Relaxed structures: SnHfS2Se2

In a sheet of SnHfS2Se2, every Hf atom was replaced by V, Zr, Mo or W. Each began in the structure of SnHfS2Se2, and the atoms and the in-plane lattice relaxed within its symmetry.

A sheet of SnVS2Se2, spin-polarized, relaxed in PBEsol (VASP):
6
Lattice="3.4039 0 0 0 6.3998 0 0 0 16.1879" pbc="T T F"
Se 0 2.223 6.535
S 1.702 5.07 6.703
Sn 0 0 8.094
V 1.702 3.2 8.094
S 1.702 1.33 9.485
Se 0 4.177 9.653

A sheet of SnMoS2Se2, unstable to distortion according to a learned potential, relaxed in PBEsol (VASP):
6
Lattice="3.4593 0 0 0 6.5883 0 0 0 16.2315" pbc="T T F"
Se 0 2.24 6.55
S 1.73 5.209 6.734
Sn 0 0 8.116
Mo 1.73 3.294 8.116
S 1.73 1.379 9.497
Se 0 4.348 9.681

A sheet of SnWS2Se2, unstable to distortion according to a learned potential, relaxed in PBEsol (VASP):
6
Lattice="3.4999 0 0 0 6.6248 0 0 0 16.2377" pbc="T T F"
Se 0 2.271 6.568
S 1.75 5.223 6.745
Sn 0 0 8.119
W 1.75 3.312 8.119
S 1.75 1.402 9.493
Se 0 4.353 9.67

A sheet of SnVS2Se2, held on the lattice of SnHfS2Se2, spin-polarized, relaxed in PBEsol (VASP):
6
Lattice="3.6394 0 0 0 6.474 0 0 0 15.9306" pbc="T T F"
Se 0 2.273 6.466
S 1.82 5.139 6.634
Sn 0 0 7.965
V 1.82 3.237 7.965
S 1.82 1.335 9.297
Se 0 4.201 9.464
